Relaxed structures: AuCu2AsS4

In AuCu2AsS4, every S atom was replaced by Se or Te. Each began in the structure of AuCu2AsS4, and the atoms and the lattice relaxed within its symmetry.

AuCu2AsSe4 (P-42m), held on the lattice of AuCu2AsS4, relaxed in PBE (VASP):
{"group": "P-42m", "cell": {"a": 5.498, "c": 5.34}, "sites": [["As", "1a", 0, 0, 0], ["Au", "1d", 0.5, 0.5, 0], ["Cu", "2f", 0, 0.5, 0.5], ["Se", "4n", 0.2464, 0.2464, 0.2725]]}
